Relaxed structures: DyTaO4

In DyTaO4, every Dy atom was replaced by Sc or La. Each began in the structure of DyTaO4, and the atoms and the lattice relaxed within its symmetry.

ScTaO4 (P2/c), held on the lattice of DyTaO4, relaxed in PBEsol:
{"group": "P2/c", "cell": {"a": 5.112, "b": 5.437, "c": 5.287, "beta": 96.84}, "sites": [["O", "4g", 0.2276, 0.1126, 0.1007], ["O", "4g", 0.2931, 0.3885, 0.5489], ["Sc", "2e", 0, 0.1785, 0.75], ["Ta", "2f", 0.5, 0.3297, 0.25]]}
